Relaxed structures from a DFT study of Fe on Ge's site in GeSi (F-43m); ordered model, neutral

They can include metastable forms, forms that only their symmetry keeps from distorting, and reference structures, such as a clean host or a free molecule. Many lattices were held, and may come from another functional.

A supercell with the defect (1 Fe, 31 Ge and 32 Si atoms), relaxed in r2SCAN:
64
Lattice="0 11.1066 0 -11.1066 0 0 0 0 11.1066" pbc="T T T"
Ge -5.553 -0.001 0
Fe 0 0 0
Ge -2.756 2.755 0.003
Ge -5.553 5.552 0
Ge 0 5.552 0
Ge -8.351 8.35 0.003
Si -9.803 1.303 1.304
Si -1.303 9.802 1.304
Si -4.162 1.386 1.388
Si -6.95 4.155 1.389
Si -1.387 4.161 1.388
Si -9.719 6.943 1.388
Si -4.156 6.949 1.389
Si -6.944 9.718 1.388
Ge -2.756 0.001 2.756
Ge -5.554 2.774 2.775
Ge -0.002 2.755 2.756
Ge -8.331 5.552 2.775
Ge -2.775 5.553 2.775
Ge -11.104 8.35 2.756
Ge -5.553 8.33 2.775
Ge -8.351 11.103 2.756
Si -6.95 1.388 4.156
Si -1.387 1.386 4.162
Si -9.717 4.155 4.156
Si -4.165 4.164 4.165
Si -6.942 6.941 4.165
Si -1.389 6.949 4.156
Si -9.719 9.718 4.162
Si -4.156 9.716 4.156
Ge -5.553 -0.001 5.553
Ge 0 -0.001 5.553
Ge -8.331 2.774 5.553
Ge -2.775 2.774 5.554
Ge -5.553 5.552 5.553
Ge 0 5.552 5.553
Ge -8.331 8.33 5.554
Ge -2.775 8.33 5.553
Si -9.719 1.386 6.944
Si -6.941 4.164 6.942
Si -4.165 6.941 6.942
Si -1.387 9.718 6.944
Si -4.156 1.388 6.951
Si -1.389 4.155 6.95
Si -9.717 6.949 6.951
Si -6.95 9.716 6.95
Ge -5.553 2.774 8.331
Ge -8.331 5.553 8.331
Ge -2.775 5.552 8.331
Ge -5.554 8.33 8.331
Ge -8.351 0.001 8.351
Ge -11.104 2.755 8.351
Ge -0.002 8.35 8.351
Ge -2.756 11.103 8.351
Si -6.944 1.386 9.719
Si -9.719 4.161 9.719
Si -4.156 4.155 9.718
Si -6.95 6.949 9.718
Si -1.387 6.943 9.719
Si -4.162 9.718 9.719
Si -1.304 1.303 9.803
Si -9.803 9.802 9.803
Ge -8.35 2.755 11.104
Ge -2.755 8.35 11.104

A supercell with the defect (1 Fe, 107 Ge and 108 Si atoms), relaxed in r2SCAN:
216
Lattice="0 16.6599 0 -16.6599 0 0 0 0 16.6599" pbc="T T T"
Ge -11.111 0 0
Ge -5.548 0 0
Fe 0 0 0
Ge -13.908 2.752 -0.001
Ge -8.33 2.776 0
Ge -2.751 2.752 0.001
Ge -5.544 5.545 0.001
Ge 0 5.549 0
Ge -13.884 8.33 0
Ge -8.33 8.33 0
Ge -2.775 8.33 0
Ge -11.115 11.116 0.001
Ge 0 11.112 0
Ge -13.908 13.909 0.001
Ge -8.33 13.885 0
Ge -2.751 13.909 -0.001
Si -15.363 1.297 1.298
Si -1.298 15.362 1.298
Si -9.72 1.386 1.387
Si -4.16 1.388 1.389
Si -12.51 4.15 1.388
Si -6.941 4.163 1.388
Si -1.389 4.159 1.389
Si -15.274 6.94 1.387
Si -9.723 6.937 1.388
Si -4.163 6.94 1.388
Si -12.497 9.719 1.388
Si -6.938 9.722 1.388
Si -1.387 9.719 1.387
Si -15.272 12.5 1.389
Si -9.72 12.497 1.388
Si -4.151 12.509 1.388
Si -12.5 15.271 1.389
Si -6.94 15.273 1.387
Ge -13.908 -0.001 2.751
Ge -8.33 0 2.775
Ge -2.751 0.001 2.751
Ge -11.11 2.774 2.773
Ge -5.551 2.776 2.776
Ge -0.001 2.752 2.751
Ge -13.886 5.55 2.773
Ge -8.33 5.552 2.775
Ge -2.776 5.552 2.776
Ge -11.108 8.33 2.775
Ge -5.552 8.331 2.775
Ge 0 8.33 2.775
Ge -13.884 11.109 2.776
Ge -8.329 11.108 2.775
Ge -2.773 11.111 2.773
Ge -11.108 13.884 2.776
Ge -5.549 13.886 2.773
Ge 0.001 13.909 2.751
Si -12.51 1.387 4.151
Si -6.941 1.387 4.163
Si -1.389 1.388 4.16
Si -15.273 4.15 4.151
Si -9.721 4.163 4.163
Si -4.164 4.163 4.164
Si -12.497 6.939 4.163
Si -6.942 6.941 4.164
Si -1.388 6.94 4.163
Si -15.273 9.719 4.163
Si -9.719 9.718 4.164
Si -4.163 9.72 4.163
Si -12.496 12.496 4.164
Si -6.94 12.496 4.163
Si -1.388 12.509 4.151
Si -15.272 15.271 4.16
Si -9.72 15.272 4.163
Si -4.151 15.272 4.151
Ge -11.115 -0.001 5.544
Ge -5.544 0.002 5.544
Ge 0 0 5.548
Ge -13.886 2.774 5.549
Ge -0.001 5.545 5.544
Ge -16.658 11.116 5.544
Ge -2.773 13.886 5.549
Ge -8.33 2.776 5.552
Ge -2.776 2.776 5.551
Ge -11.107 5.553 5.552
Ge -5.552 5.553 5.552
Ge -13.884 8.33 5.552
Ge -8.33 8.33 5.552
Ge -2.775 8.331 5.552
Ge -11.107 11.108 5.552
Ge -5.552 11.108 5.552
Ge -13.884 13.884 5.551
Ge -8.329 13.885 5.552
Si -15.274 1.386 6.94
Si -9.723 1.387 6.938
Si -4.163 1.387 6.941
Si -12.497 4.163 6.94
Si -6.942 4.163 6.942
Si -1.388 4.163 6.941
Si -15.272 6.937 6.938
Si -9.719 6.941 6.941
Si -4.164 6.941 6.942
Si -12.496 9.718 6.942
Si -6.941 9.718 6.941
Si -1.388 9.722 6.938
Si -15.273 12.497 6.941
Si -9.719 12.496 6.942
Si -4.163 12.496 6.94
Si -12.497 15.272 6.941
Si -6.938 15.272 6.938
Si -1.387 15.273 6.94
Ge -13.884 0 8.33
Ge -8.33 0 8.33
Ge -2.775 0 8.33
Ge -11.108 2.776 8.329
Ge -5.552 2.776 8.33
Ge 0 2.776 8.33
Ge -13.884 5.552 8.329
Ge -8.33 5.553 8.33
Ge -2.775 5.552 8.33
Ge -11.107 8.33 8.33
Ge -5.552 8.33 8.33
Ge 0 8.33 8.33
Ge -13.884 11.108 8.33
Ge -8.33 11.108 8.33
Ge -2.775 11.108 8.329
Ge -11.108 13.885 8.33
Ge -5.552 13.885 8.329
Ge 0 13.885 8.33
Si -12.497 1.387 9.72
Si -6.938 1.387 9.723
Si -1.387 1.386 9.72
Si -15.273 4.163 9.72
Si -9.719 4.163 9.719
Si -4.163 4.163 9.721
Si -12.496 6.941 9.719
Si -6.941 6.941 9.719
Si -1.388 6.937 9.723
Si -15.272 9.722 9.723
Si -9.719 9.718 9.719
Si -4.164 9.718 9.719
Si -12.497 12.496 9.721
Si -6.942 12.496 9.719
Si -1.388 12.497 9.72
Si -15.274 15.273 9.72
Si -9.723 15.272 9.723
Si -4.163 15.272 9.72
Ge -11.115 0.002 11.115
Ge -5.544 -0.001 11.115
Ge 0 0 11.111
Ge -13.884 2.776 11.108
Ge -8.329 2.776 11.108
Ge -2.773 2.774 11.11
Ge -16.658 5.545 11.115
Ge -11.107 5.553 11.107
Ge -5.552 5.553 11.107
Ge -13.884 8.331 11.108
Ge -8.33 8.33 11.107
Ge -2.775 8.33 11.108
Ge -11.107 11.108 11.107
Ge -5.552 11.108 11.107
Ge -0.001 11.116 11.115
Ge -13.886 13.886 11.11
Ge -8.33 13.885 11.108
Ge -2.776 13.884 11.108
Si -15.272 1.388 12.5
Si -9.72 1.387 12.497
Si -4.151 1.387 12.51
Si -12.496 4.163 12.496
Si -6.94 4.163 12.497
Si -1.388 4.15 12.51
Si -15.273 6.94 12.497
Si -9.719 6.941 12.496
Si -4.163 6.939 12.497
Si -12.497 9.72 12.497
Si -6.942 9.718 12.496
Si -1.388 9.719 12.497
Si -15.273 12.509 12.51
Si -9.721 12.496 12.497
Si -4.164 12.496 12.496
Si -12.51 15.272 12.51
Si -6.941 15.272 12.497
Si -1.389 15.271 12.5
Ge -13.908 0.001 13.908
Ge -8.33 0 13.884
Ge -2.751 -0.001 13.908
Ge -11.108 2.776 13.884
Ge -5.549 2.774 13.886
Ge 0.001 2.752 13.908
Ge -2.773 5.55 13.886
Ge -13.884 5.552 13.884
Ge -8.329 5.552 13.884
Ge -11.108 8.331 13.884
Ge -5.552 8.33 13.884
Ge 0 8.33 13.884
Ge -13.886 11.111 13.886
Ge -8.33 11.108 13.884
Ge -2.776 11.109 13.884
Ge -11.11 13.886 13.886
Ge -5.551 13.884 13.884
Ge -0.001 13.909 13.908
Si -12.5 1.388 15.272
Si -6.94 1.386 15.274
Si -15.272 4.159 15.272
Si -9.72 4.163 15.273
Si -4.151 4.15 15.273
Si -12.497 6.94 15.273
Si -6.938 6.937 15.272
Si -1.387 6.94 15.274
Si -15.274 9.719 15.274
Si -9.723 9.722 15.272
Si -4.163 9.719 15.273
Si -12.51 12.509 15.273
Si -6.941 12.497 15.273
Si -1.389 12.5 15.272
Si -9.72 15.273 15.274
Si -4.16 15.271 15.272
Si -1.298 1.297 15.363
Si -15.363 15.362 15.363
Ge -11.115 5.545 16.658
Ge -5.544 11.116 16.658

A supercell with the defect (1 Fe, 31 Ge and 32 Si atoms), relaxed in HSE06 with r2SCAN's correction to the forces for the k-mesh:
64
Lattice="0 11.0927 0 -11.0927 0 0 0 0 11.0927" pbc="T T T"
Ge -5.546 0.001 -0.001
Fe 0.001 0.001 -0.001
Ge -2.753 2.755 0.003
Ge -5.546 5.547 -0.001
Ge 0.001 5.547 -0.001
Ge -8.338 8.339 0.003
Si -9.781 1.312 1.313
Si -1.313 9.78 1.313
Si -4.159 1.385 1.387
Si -6.942 4.151 1.388
Si -1.387 4.157 1.387
Si -9.707 6.934 1.387
Si -4.152 6.941 1.388
Si -6.936 9.706 1.387
Ge -2.753 0.004 2.753
Ge -5.546 2.773 2.771
Ge -0.003 2.755 2.753
Ge -8.32 5.547 2.771
Ge -2.771 5.548 2.771
Ge -11.089 8.339 2.753
Ge -5.545 8.321 2.771
Ge -8.338 11.09 2.753
Si -6.942 1.386 4.152
Si -1.387 1.385 4.159
Si -9.706 4.151 4.152
Si -4.161 4.159 4.161
Si -6.934 6.932 4.161
Si -1.388 6.941 4.152
Si -9.707 9.706 4.159
Si -4.152 9.705 4.152
Ge -5.546 0.001 5.546
Ge 0.001 0.001 5.546
Ge -8.32 2.773 5.545
Ge -2.771 2.773 5.546
Ge -5.546 5.547 5.546
Ge 0.001 5.547 5.546
Ge -8.32 8.321 5.546
Ge -2.771 8.321 5.545
Si -9.707 1.385 6.936
Si -4.152 1.386 6.942
Si -6.934 4.159 6.934
Si -1.388 4.151 6.942
Si -9.706 6.941 6.942
Si -4.161 6.932 6.934
Si -6.942 9.705 6.942
Si -1.387 9.706 6.936
Ge -8.338 0.004 8.338
Ge -11.089 2.755 8.338
Ge -5.545 2.773 8.32
Ge -8.32 5.548 8.32
Ge -2.771 5.547 8.32
Ge -5.546 8.321 8.32
Ge -0.003 8.339 8.338
Ge -2.753 11.09 8.338
Si -6.936 1.385 9.707
Si -9.707 4.157 9.707
Si -4.152 4.151 9.706
Si -6.942 6.941 9.706
Si -1.387 6.934 9.707
Si -4.159 9.706 9.707
Si -1.313 1.312 9.781
Si -9.781 9.78 9.781
Ge -8.338 2.755 11.089
Ge -2.753 8.339 11.089

A supercell with the defect (1 Fe, 31 Ge and 32 Si atoms), relaxed in PBEsol with r2SCAN's correction to the forces for the k-mesh:
64
Lattice="0 11.1205 0 -11.1205 0 0 0 0 11.1205" pbc="T T T"
Ge -5.56 0.001 -0.001
Fe 0.001 0.001 -0.001
Ge -8.365 2.755 -0.001
Ge -2.754 2.755 0
Ge -5.56 5.561 -0.001
Ge 0.001 5.561 -0.001
Ge -8.365 8.367 0
Ge -2.754 8.367 -0.001
Si -9.833 1.287 1.288
Si -1.288 9.832 1.288
Si -4.167 1.388 1.389
Si -6.961 4.159 1.391
Si -1.389 4.165 1.389
Si -9.733 6.954 1.389
Si -4.161 6.96 1.391
Si -6.955 9.731 1.389
Ge -8.365 0 2.754
Ge -2.754 0.001 2.754
Ge -5.56 2.779 2.778
Ge 0 2.755 2.754
Ge -8.341 5.561 2.778
Ge -2.778 5.561 2.778
Ge -5.56 8.343 2.778
Ge 0.001 8.367 2.754
Si -6.961 1.39 4.161
Si -1.389 1.388 4.167
Si -9.731 4.159 4.161
Si -4.171 4.169 4.171
Si -6.951 6.95 4.171
Si -1.391 6.96 4.161
Si -9.733 9.731 4.167
Si -4.161 9.73 4.161
Ge -5.56 0.001 5.56
Ge 0.001 0.001 5.56
Ge -8.341 2.779 5.56
Ge -2.778 2.779 5.56
Ge -5.56 5.561 5.56
Ge 0.001 5.561 5.56
Ge -8.341 8.343 5.56
Ge -2.778 8.343 5.56
Si -9.733 1.388 6.955
Si -4.161 1.39 6.961
Si -6.951 4.169 6.951
Si -1.391 4.159 6.961
Si -4.171 6.95 6.951
Si -9.731 6.96 6.961
Si -6.961 9.73 6.961
Si -1.389 9.731 6.955
Ge -5.56 2.779 8.341
Ge -8.341 5.561 8.341
Ge -2.778 5.561 8.341
Ge -5.56 8.343 8.341
Ge -8.365 0.001 8.365
Ge -2.754 0 8.365
Ge 0.001 2.755 8.365
Ge 0 8.367 8.365
Si -6.955 1.388 9.733
Si -9.733 4.165 9.733
Si -4.161 4.159 9.731
Si -6.961 6.96 9.731
Si -1.389 6.954 9.733
Si -4.167 9.731 9.733
Si -1.288 1.287 9.833
Si -9.833 9.832 9.833
